Relaxed structures: PbMgFeH6

Hydrostatic pressure was applied to PbMgFeH6. The atoms and the lattice relaxed at each pressure.

PbMgFeH6 (F-43m), at 4 GPa, relaxed in PBEsol (VASP):
{"group": "F-43m", "cell": {"a": 6.769}, "sites": [["Fe", "4a", 0, 0, 0], ["H", "24f", 0, 0, 0.2345], ["Mg", "4d", 0.25, 0.25, 0.75], ["Pb", "4c", 0.25, 0.25, 0.25]]}

PbMgFeH6 (F-43m), at 8 GPa, relaxed in PBEsol (VASP):
{"group": "F-43m", "cell": {"a": 6.665}, "sites": [["Fe", "4a", 0, 0, 0], ["H", "24f", 0, 0, 0.2377], ["Mg", "4d", 0.25, 0.25, 0.75], ["Pb", "4c", 0.25, 0.25, 0.25]]}

PbMgFeH6 (F-43m), at 12 GPa, relaxed in PBEsol (VASP):
{"group": "F-43m", "cell": {"a": 6.576}, "sites": [["Fe", "4a", 0, 0, 0], ["H", "24f", 0, 0, 0.2407], ["Mg", "4d", 0.25, 0.25, 0.75], ["Pb", "4c", 0.25, 0.25, 0.25]]}

PbMgFeH6 (F-43m), at 16 GPa, relaxed in PBEsol (VASP):
{"group": "F-43m", "cell": {"a": 6.497}, "sites": [["Fe", "4a", 0, 0, 0], ["H", "24f", 0, 0, 0.2435], ["Mg", "4d", 0.25, 0.25, 0.75], ["Pb", "4c", 0.25, 0.25, 0.25]]}
